Relaxed structures: CdZn3S4

In CdZn3S4, every Cd atom was replaced by Be or Mg. Each began in the structure of CdZn3S4, and the atoms and the lattice relaxed within its symmetry.

CdZn3S4 (P-4m2), relaxed in WC (GPAW):
{"group": "P-4m2", "cell": {"a": 3.852, "c": 11.034}, "sites": [["Cd", "1c", 0.5, 0.5, 0.5], ["S", "2g", 0, 0.5, 0.3557], ["S", "2g", 0, 0.5, 0.8812], ["Zn", "1b", 0.5, 0.5, 0], ["Zn", "2e", 0, 0, 0.2377]]}

CdZn3S4 (P-4m2), relaxed in r2SCAN+D4 (our DFT code):
{"group": "P-4m2", "cell": {"a": 3.863, "c": 11.084}, "sites": [["Cd", "1c", 0.5, 0.5, 0.5], ["S", "2g", 0, 0.5, 0.3551], ["S", "2g", 0, 0.5, 0.8815], ["Zn", "1b", 0.5, 0.5, 0], ["Zn", "2e", 0, 0, 0.2372]]}

BeZn3S4 (P-4m2), relaxed in PBEsol (our DFT code):
{"group": "P-4m2", "cell": {"a": 3.684, "c": 10.541}, "sites": [["Be", "1c", 0.5, 0.5, 0.5], ["S", "2g", 0, 0.5, 0.3944], ["S", "2g", 0, 0.5, 0.8688], ["Zn", "1b", 0.5, 0.5, 0], ["Zn", "2e", 0, 0, 0.2623]]}

BeZn3S4 (P-4m2), relaxed in WC (GPAW):
{"group": "P-4m2", "cell": {"a": 3.687, "c": 10.544}, "sites": [["Be", "1c", 0.5, 0.5, 0.5], ["S", "2g", 0, 0.5, 0.394], ["S", "2g", 0, 0.5, 0.869], ["Zn", "1b", 0.5, 0.5, 0], ["Zn", "2e", 0, 0, 0.262]]}

BeZn3S4 (P-4m2), relaxed in r2SCAN+D4 (our DFT code):
{"group": "P-4m2", "cell": {"a": 3.692, "c": 10.579}, "sites": [["Be", "1c", 0.5, 0.5, 0.5], ["S", "2g", 0, 0.5, 0.3941], ["S", "2g", 0, 0.5, 0.8689], ["Zn", "1b", 0.5, 0.5, 0], ["Zn", "2e", 0, 0, 0.2621]]}

MgZn3S4 (P-4m2), relaxed in WC (GPAW):
{"group": "P-4m2", "cell": {"a": 3.832, "c": 10.903}, "sites": [["Mg", "1c", 0.5, 0.5, 0.5], ["S", "2g", 0, 0.5, 0.3635], ["S", "2g", 0, 0.5, 0.879], ["Zn", "1b", 0.5, 0.5, 0], ["Zn", "2e", 0, 0, 0.2422]]}

MgZn3S4 (P-4m2), held on the lattice of CdZn3S4, relaxed in r2SCAN (our DFT code):
{"group": "P-4m2", "cell": {"a": 3.878, "c": 11.121}, "sites": [["Mg", "1c", 0.5, 0.5, 0.5], ["S", "2g", 0, 0.5, 0.3648], ["S", "2g", 0, 0.5, 0.8786], ["Zn", "1b", 0.5, 0.5, 0], ["Zn", "2e", 0, 0, 0.2429]]}

MgZn3S4 (P-4m2), held on the lattice of CdZn3S4, relaxed in PBEsol (our DFT code):
{"group": "P-4m2", "cell": {"a": 3.853, "c": 11.035}, "sites": [["Mg", "1c", 0.5, 0.5, 0.5], ["S", "2g", 0, 0.5, 0.3634], ["S", "2g", 0, 0.5, 0.879], ["Zn", "1b", 0.5, 0.5, 0], ["Zn", "2e", 0, 0, 0.2421]]}

MgZn3S4 (P-4m2), held on the lattice of CdZn3S4, relaxed in WC (GPAW):
{"group": "P-4m2", "cell": {"a": 3.852, "c": 11.035}, "sites": [["Mg", "1c", 0.5, 0.5, 0.5], ["S", "2g", 0, 0.5, 0.3634], ["S", "2g", 0, 0.5, 0.879], ["Zn", "1b", 0.5, 0.5, 0], ["Zn", "2e", 0, 0, 0.2421]]}
